Crystal record: TiV3Co8 (P-4m2)

TiV3Co8 was built from TiCr2 (Fd-3m) by replacing 75% of the Ti by V in an ordered pattern, then replacing Cr by Co.

How was it computed?
VASP relaxed the cell in r2SCAN, with PBE PAW potentials (Ti_sv, V_sv, Co), a 500 eV cutoff, Gaussian smearing of 0.1 eV. A copy was also relaxed with PBEsol (Quantum ESPRESSO).

Computing times, on virtual CPUs of a shared Intel Xeon server
Method | k-points | One run
r2SCAN (VASP) | 7×7×5 | not given
PBEsol (Quantum ESPRESSO) | 7×7×5 | 6.2 min on 16 CPUs
PBEsol+DMFT (w2dynamics) | 8×8×6 | not given
One run is the wall time to compute the 12-atom cell from scratch, at fixed geometry with those k-points, plus any analysis of its bands, orbitals and charges, which differs between methods. DMFT's k-points and times are for primitive cells, which can have fewer atoms, and one run covers its bands and all the iterations of its loop.

A machine-learned potential finds that this structure, once disturbed, distorts and gains at least 21 meV per atom. r2SCAN tends to overstate a metal's moments. The density of states is a broadened average over interpolated bands, and can be 20% or more from the value at the Fermi level itself. The spins were started parallel, and another order may lie lower.

What does the calculation predict?
Property | Method and value
Formation energy (eV/atom) | r2SCAN gives −0.058, PBEsol gives −0.097
Spin moment per atom (μB) | r2SCAN gives 1.25, PBEsol gives 0.34
Volume per atom (Å³) | r2SCAN gives 11.97, PBEsol gives 11.24
Density of states within 0.4 eV of E_F (states/eV per atom) | r2SCAN gives 1.14, PBEsol gives 1.63

It has no band gap in r2SCAN, and the states at the Fermi level are mainly Co d and V d. Dynamical mean-field theory (PBEsol+DMFT in w2dynamics; U = 7.3 eV and J = 0.88 eV on Co d; U = 3.7 eV and J = 0.57 eV on Ti d; U = 4.9 eV and J = 0.64 eV on V d) describes the paramagnet at 600 K. Such results depend on U and J. The paramagnet is a Fermi liquid. It has a mass enhancement of 1.6 and unscreened d moments of up to 0.7 μB.

What is known of its stability?
At 0 K, the machine-learned potential PET-OMat-S finds it unstable, with imaginary vibration at the zone centre (down to 70i cm⁻¹).

Where are the atoms?
The crystal is tetragonal (P-4m2). Its primitive cell in extended XYZ format, in Å:
12
Lattice="0 3.2949 -3.2949 0 -3.2949 -3.2949 -6.6144 0 0" pbc="T T T"
V -1.737 -1.647 -1.647
V -4.878 1.647 -1.647
V -3.307 0 0
Ti 0 0 -3.295
Co -5.785 -2.473 -2.473
Co -2.483 0.823 -2.472
Co -5.785 -0.822 -0.822
Co -2.483 -0.823 -4.118
Co -4.132 -0.823 -2.472
Co -0.829 2.473 -2.473
Co -4.132 0.823 -4.118
Co -0.829 0.822 -0.822